Tetragonal Hf3Ni2Ga from first principles

Hf3Ni2Ga was modelled from Sc3Ni2Ga (P4/mmm) by replacing Sc by Hf.

How was it computed?
The geometry is from r2SCAN (500 eV cutoff) under symmetry constraints. Values from the hybrid HSE06 follow a separate relaxation.

Computing times, on virtual CPUs of a shared AMD EPYC server
Method | k-points | One run
r2SCAN | 12×12×4 | 65 s on 1 CPU
r2SCAN (second run) | 12×12×4 | 52 s on 1 CPU
HSE06 | 10×10×3 | 51 s on 6 CPUs
HISS | 10×10×3 | 44 s on 6 CPUs
PBEsol+DMFT (w2dynamics) | 16×16×4 | not given
One run is the wall time to compute the 6-atom cell from scratch, at fixed geometry with those k-points, plus any analysis of its bands, orbitals and charges, which differs between methods. DMFT's k-points and times are for primitive cells, which can have fewer atoms, and one run covers its bands and all the iterations of its loop.

The properties listed below are for a state with no moment on Ni. The plasma energy is the unscreened one, from the bands' slopes on the Fermi surface, which was sampled on a fine grid of its own, and not on the k-mesh. It is not the plasmon's energy, which is shifted by transitions between bands. Among metals that have been measured, Drude fits to optical data mostly come within 10% of such values for simple and noble metals. They are up to about 40% lower for transition metals and their compounds, and lower still for strongly correlated ones. The mean over directions is a root mean square. Spin-orbit coupling can matter with Hf: in tests on metals with 5d elements, it lowered the plasma energy by 5% typically and 17% at most. The product ρλ of resistivity and mean free path follows from the Fermi surface alone, which was sampled on a fine grid of its own, and not on the k-mesh. It assumes one mean free path λ for all electrons, and gives neither ρ nor λ by itself. The smaller it is, the less resistivity a thin film's or wire's surfaces add. As a guide to real films it is rough: among metals that have been measured, fits to resistivity against thickness match it for some, and are larger for most, at times tenfold. The mean over directions is a harmonic one. Spin-orbit coupling can matter with Hf: in tests on W and Pt, it raised ρλ by 10 to 25%. HSE06 tends to make a metal's bands too wide and its moments too large, so a GGA is often nearer to measurement.

Where are the atoms?
The crystal is tetragonal, P4/mmm (No. 123), with a = 3.073 Å, c = 10.520 Å. Its sites are Hf 1a (0, 0, 0), 2g (0, 0, 0.3137); Ni 2h (1/2, 1/2, 0.1445); Ga 1d (1/2, 1/2, 1/2).

What is known of its stability?
At 0 K, PBEsol in a DFT program finds an imaginary vibration in a supercell of 192 atoms, which may only come from too few k-points, though HSE06 finds no imaginary vibration at the zone centre.

What does the calculation predict?
Property | Method and value
Formation energy (eV/atom) | r2SCAN gives −0.394, HSE06 gives −0.365
Volume per atom (Å³) | r2SCAN gives 16.56, HSE06 gives 16.77
Drude plasma energy (mean over directions), in eV | r2SCAN gives 4.04
Resistivity times mean free path, ρλ (mean over directions), in 10⁻¹⁶ Ω m² | r2SCAN gives 12.8

It has no band gap in r2SCAN, and the states at the Fermi level are mainly Hf d and Ni d. It has none in HSE06 or HISS either. Dynamical mean-field theory (PBEsol+DMFT in w2dynamics; U = 8.5 eV and J = 0.93 eV on Ni d) describes the paramagnet at 600 K. Such results depend on U and J. The paramagnet is a Fermi liquid. It has a mass enhancement of 1.1 and no large unscreened d moment.